SrCaPb2Se4 (Imma)

This crystal was derived from SrCaPb2Te4 (P2/m) by rearranging the Sr and Pb atoms into a pattern of space group Imma, then replacing Te by Se.

The geometry is from HSE06 (VASP, 450 eV cutoff) under symmetry constraints. Values from r2SCAN (VASP) and the machine-learned potential MACE-MPA-0 follow a separate relaxation.

Computing times, on virtual CPUs of a shared AMD EPYC server
Method | k-points | One run
HSE06 (VASP) | 2×2×2 | 8.6 min on 16 CPUs
r2SCAN (VASP) | 4×4×4 | 3.4 min on 12 CPUs
r2SCAN0 (VASP) | 2×2×2 | 6.5 min on 16 CPUs
MACE-MPA-0 | n/a | under 1 s on 1 CPU
One run is the wall time to compute the 16-atom cell from scratch, at fixed geometry with those k-points, plus any analysis of its bands, orbitals and charges, which differs between methods. Semilocal runs correct the energies, forces and stresses of HSE06 (VASP) for a coarse k-mesh, and a single run's time leaves them out.

Spin-orbit coupling is left out of the properties listed below, though the crystal holds Pb. The HSE06 k-mesh is coarse, which can put its gap about 0.05 eV off.

The crystal is orthorhombic (Imma). Its primitive cell in POSCAR format:
SrCaPb2Se4
1.0
-7.5422 4.3505 -0.0253
7.5422 4.3505 0.0253
2.5311 -4.3505 -7.1049
Ca Sr Pb Se
2 2 4 8
Direct
0 0.5 0
0.5 0 0
0 0 0
0.5 0 0.5
0.5 0.5 0
0 0 0.5
0.5 0.5 0.5
0 0.5 0.5
0.4918 0.7496 0.2414
0.9918 0.2504 0.2423
0.5082 0.2504 0.7586
0.0082 0.7496 0.7577
0.0004 0.2549 0.7544
0.4996 0.754 0.7544
0.5004 0.246 0.2456
0.9996 0.7451 0.2456

Band gap (eV): HSE06 gives 2.50, r2SCAN gives 2.25
Formation energy (eV/atom): HSE06 gives −1.399, r2SCAN gives −1.489, MACE-MPA-0 gives −1.292
Volume per atom (Å³): HSE06 gives 29.18, r2SCAN gives 29.26, MACE-MPA-0 gives 29.80
Bulk modulus (GPa): MACE-MPA-0 gives 43

In HSE06 the gap is direct; the valence edge is mainly Se p and Pb s; the conduction edge is mainly Pb p and Se s. r2SCAN0 typically makes a semiconductor's gap 0.7 eV too wide. The hybrid r2SCAN0 in the program VASP disagrees on the band gap, giving 3.40 eV.

At 0 K, MACE-MPA-0 finds no imaginary vibration at the zone centre.